Crystal record: SrLaZn2Si2 (P-3m1)

The starting structure is a calculated one from the Open Quantum Materials Database.

Method
Structure relaxed by r2SCAN in our DFT code. Relaxed separately: PBEsol (our DFT code) and the machine-learned potential PET-OMat-S.

Computing times, on virtual CPUs of a shared AMD EPYC server
Method | k-points | One run
r2SCAN (our DFT code) | 10×10×4 | 33 s on 1 CPU
r2SCAN (VASP) | 10×10×4 | not given
PBEsol (our DFT code) | 10×10×4 | 23 s on 1 CPU
r2SCAN+D4 (our DFT code) | 10×10×4 | 23 s on 1 CPU
TASK (VASP) | 10×10×4 | not given
HISS (our DFT code) | 10×10×4 | 40 s on 6 CPUs
HSE06 (our DFT code) | 10×10×4 | 47 s on 6 CPUs
PET-OMat-S | n/a | under 1 s on 1 CPU
One run is the wall time to compute the 6-atom cell from scratch, at fixed geometry with those k-points, plus any analysis of its bands, orbitals and charges, which differs between methods.

The density of states is a broadened average over interpolated bands, and can be 20% or more from the value at the Fermi level itself.

Properties
Formation energy (eV/atom): r2SCAN gives −0.624, PBEsol gives −0.564, PET-OMat-S gives −0.549
Volume per atom (Å³): r2SCAN gives 23.18, PBEsol gives 22.41, PET-OMat-S gives 23.45
Bulk modulus (GPa): PBEsol gives 67, PET-OMat-S gives 61
Density of states at E_F (states/eV per atom): r2SCAN gives 0.37, PBEsol gives 0.43
Shear modulus (GPa): PBEsol gives 49, PET-OMat-S gives 45
Debye temperature from elasticity (K): PBEsol gives 361, PET-OMat-S gives 350
Highest phonon at Γ (cm⁻¹): PBEsol gives 319, PET-OMat-S gives 303

It has no band gap in r2SCAN. It has none in HISS or HSE06 either.

Stability
At 0 K, PBEsol finds no imaginary vibration at the zone centre.

Structure
data_SrLaZn2Si2
_symmetry_space_group_name_H-M 'P-3m1'
_symmetry_Int_Tables_number 164
_cell_length_a 4.235
_cell_length_b 4.235
_cell_length_c 8.954
_cell_angle_alpha 90
_cell_angle_beta 90
_cell_angle_gamma 120
loop_
_atom_site_label
_atom_site_fract_x
_atom_site_fract_y
_atom_site_fract_z
Si1 0.6667 0.3333 0.2595
Zn1 0.3333 0.6667 0.2641
Sr1 0 0 0
La1 0 0 0.5